Relaxed structures: Ni4Zn

The outermost plane of Ni on both faces of a (110) film of Ni4Zn was replaced by Co, Cu or Pt. The film has 15 atoms in its cell. They relaxed, at the in-plane lattice that an earlier step gave it.

A (110) film of Ni4Zn, about 12 Å thick ({210} on the underlying cubic axes), spin-polarized, relaxed in PBEsol:
15
Lattice="4.2911 0 0 -1.4352 3.2027 0 0 0 23.9863" pbc="T T F"
Ni 0.769 0.344 6.642
Ni 1.417 2.558 7.301
Zn 3.542 1.587 8.025
Ni 1.441 0.646 8.878
Ni 2.138 2.881 9.657
Ni 0.009 1.927 10.41
Ni 2.132 0.955 11.193
Zn 0 0 11.993
Ni 0.724 2.247 12.793
Ni 2.847 1.276 13.576
Ni 0.718 0.322 14.329
Ni 1.415 2.557 15.109
Zn -0.686 1.615 15.961
Ni 1.439 0.645 16.685
Ni 2.087 2.858 17.345

A (110) film of Ni4Zn, about 12 Å thick ({210} on the underlying cubic axes), with Co for the outermost Ni, spin-polarized, relaxed in PBEsol:
15
Lattice="4.2911 0 0 -1.4352 3.2027 0 0 0 23.7035" pbc="T T F"
Co 0.804 0.36 6.49
Ni 1.435 2.566 7.104
Zn 3.544 1.588 7.908
Ni 1.434 0.643 8.723
Ni 2.133 2.879 9.513
Ni 0.011 1.928 10.271
Ni 2.131 0.955 11.051
Zn 0 0 11.852
Ni 0.725 2.248 12.653
Ni 2.845 1.275 13.432
Ni 0.723 0.324 14.191
Ni 1.422 2.56 14.981
Zn -0.688 1.615 15.795
Ni 1.421 0.637 16.6
Co 2.052 2.843 17.213

A (110) film of Ni4Zn, about 12 Å thick ({210} on the underlying cubic axes), with Cu for the outermost Ni, spin-polarized, relaxed in PBEsol:
15
Lattice="4.2911 0 0 -1.4352 3.2027 0 0 0 23.7035" pbc="T T F"
Cu 0.779 0.349 6.405
Ni 1.419 2.559 7.204
Zn 3.549 1.59 7.872
Ni 1.44 0.645 8.743
Ni 2.136 2.88 9.523
Ni 0.007 1.926 10.269
Ni 2.133 0.956 11.056
Zn 0 0 11.852
Ni 0.722 2.247 12.648
Ni 2.849 1.277 13.434
Ni 0.72 0.323 14.181
Ni 1.416 2.557 14.96
Zn -0.693 1.612 15.831
Ni 1.437 0.644 16.499
Cu 2.077 2.853 17.299

A (110) film of Ni4Zn, about 12 Å thick ({210} on the underlying cubic axes), with Pt for the outermost Ni, spin-polarized, relaxed in PBEsol:
15
Lattice="4.2911 0 0 -1.4352 3.2027 0 0 0 23.7035" pbc="T T F"
Pt 0.761 0.341 6.307
Ni 1.452 2.574 7.114
Zn 3.564 1.597 7.905
Ni 1.462 0.655 8.738
Ni 2.141 2.882 9.519
Ni 0.011 1.928 10.274
Ni 2.132 0.956 11.046
Zn 0 0 11.852
Ni 0.723 2.247 12.658
Ni 2.845 1.275 13.429
Ni 0.715 0.32 14.184
Ni 1.394 2.547 14.965
Zn -0.708 1.606 15.798
Ni 1.403 0.629 16.59
Pt 2.095 2.862 17.396
